Crystal record: Pt8B3C (P4/mmm)

This crystal was derived from Co2B (I4/mcm) by replacing 25% of the B by C in an ordered pattern, then replacing Co by Fe, then replacing Fe by Pt.

Method
Our DFT code relaxed the cell in r2SCAN, with our DFT code's soft PAW datasets, plane waves to 500 eV, Gaussian smearing of 0.1 eV. A copy was also relaxed with the hybrid HSE06 (our DFT code) and the machine-learned potential MACE-MPA-0.

Computing times, on virtual CPUs of a shared AMD EPYC server
Method | k-points | One run
r2SCAN (our DFT code) | 7×6×6 | 68 s on 1 CPU
SCAN (VASP) | 7×6×6 | not given
OFR2 (VASP) | 7×6×6 | not given
HSE06 (our DFT code) | 7×6×6 | 82 s on 8 CPUs
MACE-MPA-0 | n/a | under 1 s on 1 CPU
One run is the wall time to compute the 12-atom cell from scratch, at fixed geometry with those k-points, plus any analysis of its bands, orbitals and charges, which differs between methods.

A machine-learned potential finds that this structure, once disturbed, distorts and gains at least 177 meV per atom. The formation energy's elemental references include diamond-cubic C. HSE06 tends to make a metal's bands too wide and its moments too large, so a GGA is often nearer to measurement. The density of states is a broadened average over interpolated bands, and can be 20% or more from the value at the Fermi level itself.

Structure
data_Pt8B3C
_symmetry_space_group_name_H-M 'P4/mmm'
_symmetry_Int_Tables_number 123
_cell_length_a 5.367
_cell_length_b 5.367
_cell_length_c 5.388
_cell_angle_alpha 90
_cell_angle_beta 90
_cell_angle_gamma 90
loop_
_atom_site_label
_atom_site_fract_x
_atom_site_fract_y
_atom_site_fract_z
C1 0 0 0.5
B1 0.5 0.5 0
B2 0 0 0
B3 0.5 0.5 0.5
Pt1 0.2497 0.2497 0.2498

Properties
Method | Formation energy (eV/atom) | Volume per atom (Å³) | Density of states within 0.4 eV of E_F (states/eV per atom) | Highest phonon at Γ (cm⁻¹)
r2SCAN | 0.172 | 12.93 | 0.31 | 473
HSE06 | n/a | 12.78 | 0.25 | 477
MACE-MPA-0 | 0.214 | 13.07 | n/a | 407

It has no band gap in r2SCAN, and the states at the Fermi level are mainly Pt d. It has none in HSE06 either.

Stability
At 0 K, r2SCAN finds it unstable, with imaginary vibration at the zone centre (down to 202i cm⁻¹). In r2SCAN it is unstable against its elements.